Relaxed structures: Mo2IrNiGe2

Films of Mo2IrNiGe2 with (001) faces were cut to different thicknesses. Each has the bulk's composition, and bare surfaces. The in-plane lattice was held at the bulk's, and all atoms relaxed.

Mo2IrNiGe2 (P-4m2), relaxed in PBEsol:
{"group": "P-4m2", "cell": {"a": 3.688, "c": 6.289}, "sites": [["Ge", "2g", 0, 0.5, 0.729], ["Ir", "1a", 0, 0, 0], ["Mo", "2g", 0, 0.5, 0.3335], ["Ni", "1b", 0.5, 0.5, 0]]}

Mo2IrNiGe2 (P-4m2), relaxed in r2SCAN+rVV10:
{"group": "P-4m2", "cell": {"a": 3.692, "c": 6.303}, "sites": [["Ge", "2g", 0, 0.5, 0.73], ["Ir", "1a", 0, 0, 0], ["Mo", "2g", 0, 0.5, 0.335], ["Ni", "1b", 0.5, 0.5, 0]]}

The (001) surface of Mo2IrNiGe2 (P-4m2), 6.3 Å film, spin-polarized, relaxed in r2SCAN:
6
Lattice="3.7055 0 0 0 3.7055 0 0 0 17.1946" pbc="T T F"
Ge 0 1.853 6.572
Mo 1.853 0 6.691
Ir 0 0 8.597
Ni 1.853 1.853 8.597
Mo 0 1.853 10.504
Ge 1.853 0 10.622

The (001) surface of Mo2IrNiGe2 (P-4m2), 6.3 Å film, spin-polarized, relaxed in PBEsol:
6
Lattice="3.6877 0 0 0 3.6877 0 0 0 17.1946" pbc="T T F"
Ge 0 1.844 6.544
Mo 1.844 0 6.713
Ir 0 0 8.597
Ni 1.844 1.844 8.597
Mo 0 1.844 10.482
Ge 1.844 0 10.651

The (001) surface of Mo2IrNiGe2 (P-4m2), 6.3 Å film, spin-polarized, relaxed in r2SCAN+rVV10:
6
Lattice="3.6899 0 0 0 3.6899 0 0 0 17.1946" pbc="T T F"
Ge 0 1.845 6.573
Mo 1.845 0 6.688
Ir 0 0 8.597
Ni 1.845 1.845 8.597
Mo 0 1.845 10.507
Ge 1.845 0 10.622

The (001) surface of Mo2IrNiGe2 (P-4m2), 12.6 Å film, spin-polarized, relaxed in r2SCAN:
12
Lattice="3.7055 0 0 0 3.7055 0 0 0 23.4834" pbc="T T F"
Ge 0 1.853 6.612
Mo 1.853 0 6.659
Ir 0 0 8.581
Ni 1.853 1.853 8.61
Ge 1.853 0 10.318
Mo 0 1.853 10.657
Mo 1.853 0 12.826
Ge 0 1.853 13.165
Ir 0 0 14.903
Ni 1.853 1.853 14.873
Mo 0 1.853 16.824
Ge 1.853 0 16.871

The (001) surface of Mo2IrNiGe2 (P-4m2), 12.6 Å film, spin-polarized, relaxed in PBEsol:
12
Lattice="3.6877 0 0 0 3.6877 0 0 0 23.4834" pbc="T T F"
Ge 0 1.844 6.572
Mo 1.844 0 6.702
Ir 0 0 8.588
Ni 1.844 1.844 8.628
Ge 1.844 0 10.363
Mo 0 1.844 10.631
Mo 1.844 0 12.853
Ge 0 1.844 13.12
Ir 0 0 14.896
Ni 1.844 1.844 14.855
Mo 0 1.844 16.781
Ge 1.844 0 16.911

The (001) surface of Mo2IrNiGe2 (P-4m2), 12.6 Å film, spin-polarized, relaxed in r2SCAN+rVV10:
12
Lattice="3.6899 0 0 0 3.6899 0 0 0 23.4834" pbc="T T F"
Ge 0 1.845 6.613
Mo 1.845 0 6.658
Ir 0 0 8.583
Ni 1.845 1.845 8.614
Ge 1.845 0 10.319
Mo 0 1.845 10.663
Mo 1.845 0 12.821
Ge 0 1.845 13.165
Ir 0 0 14.901
Ni 1.845 1.845 14.87
Mo 0 1.845 16.825
Ge 1.845 0 16.87

The (001) surface of Mo2IrNiGe2 (P-4m2), 18.9 Å film, spin-polarized, relaxed in r2SCAN:
18
Lattice="3.7055 0 0 0 3.7055 0 0 0 29.7723" pbc="T T F"
Mo 1.853 0 6.646
Ge 0 1.853 6.597
Ir 0 0 8.568
Ni 1.853 1.853 8.598
Ge 1.853 0 10.296
Mo 0 1.853 10.655
Mo 1.853 0 12.786
Ge 0 1.853 13.183
Ir 0 0 14.886
Ni 1.853 1.853 14.886
Ge 1.853 0 16.59
Mo 0 1.853 16.986
Mo 1.853 0 19.117
Ge 0 1.853 19.476
Ir 0 0 21.204
Ni 1.853 1.853 21.174
Mo 0 1.853 23.126
Ge 1.853 0 23.175

The (001) surface of Mo2IrNiGe2 (P-4m2), 18.9 Å film, spin-polarized, relaxed in PBEsol:
18
Lattice="3.6877 0 0 0 3.6877 0 0 0 29.7723" pbc="T T F"
Ge 0 1.844 6.579
Mo 1.844 0 6.703
Ir 0 0 8.588
Ni 1.844 1.844 8.636
Ge 1.844 0 10.351
Mo 0 1.844 10.653
Mo 1.844 0 12.822
Ge 0 1.844 13.16
Ir 0 0 14.886
Ni 1.844 1.844 14.886
Ge 1.844 0 16.613
Mo 0 1.844 16.95
Mo 1.844 0 19.119
Ge 0 1.844 19.422
Ni 1.844 1.844 21.137
Ir 0 0 21.185
Mo 0 1.844 23.069
Ge 1.844 0 23.193

The (001) surface of Mo2IrNiGe2 (P-4m2), 18.9 Å film, spin-polarized, relaxed in r2SCAN+rVV10:
18
Lattice="3.6899 0 0 0 3.6899 0 0 0 29.7723" pbc="T T F"
Mo 1.845 0 6.648
Ge 0 1.845 6.601
Ir 0 0 8.572
Ni 1.845 1.845 8.604
Ge 1.845 0 10.299
Mo 0 1.845 10.664
Mo 1.845 0 12.782
Ge 0 1.845 13.186
Ir 0 0 14.886
Ni 1.845 1.845 14.886
Ge 1.845 0 16.586
Mo 0 1.845 16.99
Mo 1.845 0 19.109
Ge 0 1.845 19.474
Ir 0 0 21.2
Ni 1.845 1.845 21.169
Mo 0 1.845 23.125
Ge 1.845 0 23.171
